Relaxed structures: SrS

A uniaxial stress strained SrS along [111]. Positive strain is tensile. The atoms and the rest of the lattice relaxed, so that the only stress is the imposed one.

SrS (Fm-3m), +1.2% uniaxial strain along [111], relaxed in r2SCAN (GPAW):
{"group": "R-3m", "cell": {"a": 4.26, "c": 10.596}, "sites": [["S", "3b", 0, 0, 0.5], ["Sr", "3a", 0, 0, 0]]}

SrS (Fm-3m), +2.4% uniaxial strain along [111], relaxed in r2SCAN (GPAW):
{"group": "R-3m", "cell": {"a": 4.247, "c": 10.721}, "sites": [["S", "3b", 0, 0, 0.5], ["Sr", "3a", 0, 0, 0]]}

SrS (Fm-3m), +3.6% uniaxial strain along [111], relaxed in PBEsol (VASP):
{"group": "R-3m", "cell": {"a": 4.185, "c": 10.724}, "sites": [["S", "3b", 0, 0, 0.5], ["Sr", "3a", 0, 0, 0]]}

SrS (Fm-3m), +3.6% uniaxial strain along [111], relaxed in LDA (GPAW):
{"group": "R-3m", "cell": {"a": 4.136, "c": 10.605}, "sites": [["S", "3b", 0, 0, 0.5], ["Sr", "3a", 0, 0, 0]]}

SrS (Fm-3m), +3.6% uniaxial strain along [111], relaxed in r2SCAN (GPAW):
{"group": "R-3m", "cell": {"a": 4.234, "c": 10.847}, "sites": [["S", "3b", 0, 0, 0.5], ["Sr", "3a", 0, 0, 0]]}

SrS (Fm-3m), +3.6% uniaxial strain along [111], other dimensions held, relaxed in PBEsol (VASP):
{"group": "R-3m", "cell": {"a": 4.226, "c": 10.724}, "sites": [["S", "3b", 0, 0, 0.5], ["Sr", "3a", 0, 0, 0]]}

SrS (Fm-3m), +3.6% uniaxial strain along [111], other dimensions held, relaxed in LDA (GPAW):
{"group": "R-3m", "cell": {"a": 4.179, "c": 10.605}, "sites": [["S", "3b", 0, 0, 0.5], ["Sr", "3a", 0, 0, 0]]}

SrS (Fm-3m), +3.6% uniaxial strain along [111], other dimensions held, relaxed in r2SCAN (GPAW):
{"group": "R-3m", "cell": {"a": 4.274, "c": 10.847}, "sites": [["S", "3b", 0, 0, 0.5], ["Sr", "3a", 0, 0, 0]]}
